Computed properties of PtPF (P3m1)

This crystal was derived from PtPCl (P3m1; itself made from PtSe2 by substitution) by replacing Cl by F.

Structure relaxed by PBE+D3(BJ) in the program VASP. Also run on that structure: G0W0@PBE (ABINIT), r2SCAN (Quantum ESPRESSO) and the hybrid HSE06@PBE (GPAW).

Computing times, on virtual CPUs of a shared server
Method | k-points | One run
PBE+D3(BJ) (VASP) | 11×11×6 | not given
r2SCAN (Quantum ESPRESSO) | 11×11×6 | 2.8 min on 2 CPUs
HSE06@PBE (GPAW) | 6×6×3 | not given
G0W0@PBE (ABINIT) | 5×5×3 | not given
One run is the wall time to compute the 3-atom cell from scratch, at fixed geometry with those k-points, plus any analysis of its bands, orbitals and charges, which differs between methods.

The G0W0@PBE k-mesh misses a band edge, which was reached by a step of 0.20 eV along the PBE+D3(BJ) bands. Spin-orbit coupling is left out of the properties listed below, though the crystal holds Pt. The formation energy's elemental references include orthorhombic P.

Property | Method and value
Band gap (eV) | PBE+D3(BJ) gives 0.61, G0W0@PBE gives 1.30, r2SCAN gives 0.80, HSE06@PBE gives 1.09
Formation energy (eV/atom) | PBE+D3(BJ) gives −0.758
Volume per atom (Å³) | PBE+D3(BJ) gives 15.74
Bulk modulus (GPa) | PBE+D3(BJ) gives 54
Shear modulus (GPa) | PBE+D3(BJ) gives 27
Highest TO phonon at Γ (cm⁻¹) | PBE+D3(BJ) gives 427

In PBE+D3(BJ) the gap is indirect; the valence edge is mainly Pt d and P p; the conduction edge is mainly Pt d and P p. Local-orbital LDA in the program SIESTA disagrees on the band gap, giving 0.13 eV.

At 0 K, PBE+D3(BJ) finds no imaginary vibration at the zone centre.

The crystal is trigonal (P3m1). Its primitive cell in extended XYZ format, in Å:
3
Lattice="3.3289 0 0 -1.6645 2.8829 0 0 0 4.9197" pbc="T T T"
P 0 0 3.62
F 1.664 0.961 1.323
Pt 0 1.922 4.896